Relaxed structures: Na3PS4

A uniaxial stress strained Na3PS4 along [111]. Positive strain is tensile. Indices refer to the conventional cell of the ordered crystal (I-43m). The atoms and the rest of the lattice relaxed, so that the only stress is the imposed one.

Na3PS4 (I-43m), relaxed in PBEsol (VASP):
{"group": "I-43m", "cell": {"a": 6.918}, "sites": [["Na", "6b", 0, 0, 0.5], ["P", "2a", 0, 0, 0], ["S", "8c", 0.1722, 0.1722, 0.1722]]}

Na3PS4 (I-43m), +1.5% uniaxial strain along [111], relaxed in PBEsol (VASP):
{"group": "R3m", "cell": {"a": 9.716, "c": 6.081}, "sites": [["Na", "9b", 0.0055, 0.5027, 0.0064], ["P", "3a", 0, 0, 0.9954], ["S", "3a", 0, 0, 0.6553], ["S", "9b", 0.2181, 0.4361, 0.7766]]}

Na3PS4 (I-43m), +3% uniaxial strain along [111], relaxed in PBEsol (VASP):
{"group": "R3m", "cell": {"a": 9.656, "c": 6.17}, "sites": [["Na", "9b", 0.01, 0.505, 0.0114], ["P", "3a", 0, 0, 0.992], ["S", "3a", 0, 0, 0.656], ["S", "9b", 0.2176, 0.4352, 0.7726]]}

Na3PS4 (I-43m), +4.5% uniaxial strain along [111], relaxed in PBEsol (VASP):
{"group": "R3m", "cell": {"a": 9.594, "c": 6.26}, "sites": [["Na", "9b", 0.0165, 0.5082, 0.0175], ["P", "3a", 0, 0, 0.9879], ["S", "3a", 0, 0, 0.656], ["S", "9b", 0.2171, 0.4342, 0.7679]]}

Na3PS4 (I-43m), +4.5% uniaxial strain along [111], other dimensions held, relaxed in PBEsol (VASP):
{"group": "R3m", "cell": {"a": 9.783, "c": 6.26}, "sites": [["Na", "9b", 0.0117, 0.5059, 0.013], ["P", "3a", 0, 0, 0.9911], ["S", "3a", 0, 0, 0.6596], ["S", "9b", 0.2189, 0.4379, 0.7702]]}
